Relaxed structures: Li2ZrTeO6

In Li2ZrTeO6, one Te atom in 4 was replaced by V or Nb. All runs used one cell of 40 atoms, in which the atoms and the lattice relaxed.

V substituting for Te in Li2ZrTeO6 (R3), 1 in 4, spin-polarized, relaxed in PBE (VASP):
{"group": "R3", "cell": {"a": 10.415, "c": 14.009}, "sites": [["Li", "3a", 0, 0, 0.294], ["Li", "3a", 0, 0, 0.7848], ["Li", "9b", 0.0012, 0.5005, 0.2736], ["Li", "9b", 0.1694, 0.3428, 0.1197], ["O", "9b", 0.0003, 0.3157, 0.2343], ["O", "9b", 0.0098, 0.6543, 0.411], ["O", "9b", 0.0145, 0.1903, 0.7414], ["O", "9b", 0.0163, 0.1522, 0.4097], ["O", "9b", 0.0207, 0.852, 0.9029], ["O", "9b", 0.1489, 0.6701, 0.9044], ["O", "9b", 0.1591, 0.1396, 0.5688], ["O", "9b", 0.1758, 0.4866, 0.7425], ["Te", "9b", 0.1666, 0.3337, 0.8284], ["V", "3a", 0, 0, 0.5117], ["Zr", "3a", 0, 0, 0.0004], ["Zr", "9b", 0.0066, 0.5018, 0.0024]]}

Nb substituting for Te in Li2ZrTeO6 (R3), 1 in 4, spin-polarized, relaxed in PBE (VASP):
{"group": "R3", "cell": {"a": 10.46, "c": 14.074}, "sites": [["Li", "3a", 0, 0, 0.2856], ["Li", "3a", 0, 0, 0.7865], ["Li", "9b", 0.1663, 0.8317, 0.6067], ["Li", "9b", 0.1667, 0.3379, 0.1187], ["Nb", "3a", 0, 0, 0.5038], ["O", "9b", 0.0014, 0.3165, 0.2338], ["O", "9b", 0.0106, 0.6545, 0.4132], ["O", "9b", 0.0127, 0.1551, 0.4068], ["O", "9b", 0.014, 0.1906, 0.743], ["O", "9b", 0.0229, 0.8539, 0.9043], ["O", "9b", 0.1517, 0.6726, 0.9056], ["O", "9b", 0.1686, 0.1491, 0.5713], ["O", "9b", 0.1776, 0.4867, 0.7431], ["Te", "9b", 0.166, 0.3338, 0.8295], ["Zr", "3a", 0, 0, 0.001], ["Zr", "9b", 0.0016, 0.5014, 0.0011]]}
